Relaxed structures: Ge2InGaTe5

Biaxial strain was applied to Ge2InGaTe5 in the (0001) plane. Positive strain is tensile. The atoms and the rest of the lattice relaxed, so that the only stress is the imposed one.

Ge2InGaTe5 (P3m1), -2% biaxial strain in the (0001) plane, relaxed in rev-vdW-DF2 (VASP):
{"group": "P3m1", "cell": {"a": 4.117, "c": 16.98}, "sites": [["Ga", "1a", 0, 0, 0.6756], ["Ge", "1b", "1/3", "2/3", 0.8904], ["Ge", "1c", "2/3", "1/3", 0.101], ["In", "1a", 0, 0, 0.3232], ["Te", "1a", 0, 0, 0.9993], ["Te", "1b", "1/3", "2/3", 0.2034], ["Te", "1b", "1/3", "2/3", 0.5955], ["Te", "1c", "2/3", "1/3", 0.4178], ["Te", "1c", "2/3", "1/3", 0.7939]]}

Ge2InGaTe5 (P3m1), -1% biaxial strain in the (0001) plane, relaxed in rev-vdW-DF2 (VASP):
{"group": "P3m1", "cell": {"a": 4.159, "c": 16.804}, "sites": [["Ga", "1a", 0, 0, 0.675], ["Ge", "1b", "1/3", "2/3", 0.8905], ["Ge", "1c", "2/3", "1/3", 0.101], ["In", "1a", 0, 0, 0.3238], ["Te", "1a", 0, 0, 0.9992], ["Te", "1b", "1/3", "2/3", 0.2035], ["Te", "1b", "1/3", "2/3", 0.595], ["Te", "1c", "2/3", "1/3", 0.4182], ["Te", "1c", "2/3", "1/3", 0.7939]]}

Ge2InGaTe5 (P3m1), +1% biaxial strain in the (0001) plane, relaxed in rev-vdW-DF2 (VASP):
{"group": "P3m1", "cell": {"a": 4.243, "c": 16.43}, "sites": [["Ga", "1a", 0, 0, 0.6731], ["Ge", "1b", "1/3", "2/3", 0.8904], ["Ge", "1c", "2/3", "1/3", 0.1012], ["In", "1a", 0, 0, 0.3252], ["Te", "1a", 0, 0, 0.9994], ["Te", "1b", "1/3", "2/3", 0.204], ["Te", "1b", "1/3", "2/3", 0.5933], ["Te", "1c", "2/3", "1/3", 0.4196], ["Te", "1c", "2/3", "1/3", 0.7938]]}

Ge2InGaTe5 (P3m1), +2% biaxial strain in the (0001) plane, relaxed in rev-vdW-DF2 (VASP):
{"group": "P3m1", "cell": {"a": 4.285, "c": 16.212}, "sites": [["Ga", "1a", 0, 0, 0.6717], ["Ge", "1b", "1/3", "2/3", 0.8902], ["Ge", "1c", "2/3", "1/3", 0.1012], ["In", "1a", 0, 0, 0.3262], ["Te", "1a", 0, 0, 0.9996], ["Te", "1b", "1/3", "2/3", 0.2046], ["Te", "1b", "1/3", "2/3", 0.5917], ["Te", "1c", "2/3", "1/3", 0.4211], ["Te", "1c", "2/3", "1/3", 0.7937]]}

Ge2InGaTe5 (P3m1), +2% biaxial strain in the (0001) plane, other dimensions held, relaxed in rev-vdW-DF2 (VASP):
{"group": "P3m1", "cell": {"a": 4.285, "c": 16.629}, "sites": [["Ga", "1a", 0, 0, 0.6766], ["Ge", "1b", "1/3", "2/3", 0.8917], ["Ge", "1c", "2/3", "1/3", 0.1], ["In", "1a", 0, 0, 0.3222], ["Te", "1a", 0, 0, 0.9991], ["Te", "1b", "1/3", "2/3", 0.2009], ["Te", "1b", "1/3", "2/3", 0.5986], ["Te", "1c", "2/3", "1/3", 0.4139], ["Te", "1c", "2/3", "1/3", 0.7969]]}
